AgPbBr3 (Pm)

The starting structure is a calculated one from the Alexandria database (agm002138955).

Method
Our DFT code relaxed the cell in r2SCAN, with our DFT code's soft PAW datasets, plane waves to 500 eV, Gaussian smearing of 0.02 eV. That geometry also served for the hybrid HSE06 (our DFT code). A copy was also relaxed with PBEsol (our DFT code).

Computing times, on virtual CPUs of a shared AMD EPYC server
Method | k-points | One run
r2SCAN (our DFT code) | 5×6×4 | 56 s on 1 CPU
PBEsol (our DFT code) | 5×6×4 | 33 s on 1 CPU
r2SCAN+rVV10 (our DFT code) | 5×6×4 | 27 s on 1 CPU
HSE06 (our DFT code) | 3×3×2 | 28 s on 1 CPU
sX-LDA (VASP) | 3×3×2 | not given
HSE06+BSE (VASP) | 5×7×4 | not given
One run is the wall time to compute the 5-atom cell from scratch, at fixed geometry with those k-points, plus any analysis of its bands, orbitals and charges, which differs between methods. The time of a method with +BSE in its name includes its semilocal bands and screening, but not the run whose gap it borrows.

Spin-orbit coupling is left out of the properties listed below, though the crystal holds Pb. The formation energy's elemental references include the Br2 molecule.

Structure
The crystal is monoclinic, Pm (No. 6), with a = 6.018 Å, b = 4.449 Å, c = 7.491 Å, β = 112.9°. Its sites are Br 1a (0.167, 0, 0.383), 1a (0.475, 0, 0.979), 1b (0.869, 1/2, 0.759); Ag 1a (0.985, 0, 0.998); Pb 1b (0.328, 1/2, 0.679). Ag has 5 Br at 2.66 to 3.02 Å; Pb has 6 Br at 3.02 to 3.08 Å.

Stability
At 0 K, r2SCAN finds a vibration that is very soft or unstable.

Properties
Band gap (eV): r2SCAN gives 2.68, HSE06 gives 3.36, PBEsol gives 2.13
Formation energy (eV/atom): r2SCAN gives −0.894, PBEsol gives −0.744
Volume per atom (Å³): r2SCAN gives 36.95, PBEsol gives 35.74
Long-wavelength refractive index: r2SCAN gives 2.02, PBEsol gives 2.16
Highest TO phonon at Γ (cm⁻¹): r2SCAN gives 152, PBEsol gives 158

In r2SCAN the gap is nearly direct; the valence edge is mainly Br p and Ag d; the conduction edge is mainly Pb p. rMS-RPBEl in the program VASP has no result, as its relaxation didn't settle in 14 steps. Excitons were added by the Bethe-Salpeter equation (HSE06+BSE, in VASP), on r2SCAN bands moved rigidly to the gap of HSE06. The equation's k-mesh and limited bands can put its refractive index 5% off, or 10% near the absorption edge. HSE06's gap is often 1 to 3 eV too narrow in a wide-gap crystal, and about 1 eV in a thin film, which puts the excitons too low by as much, and an index up to 15% too high. In HSE06+BSE, the mean refractive index at 589 nm is 2.38.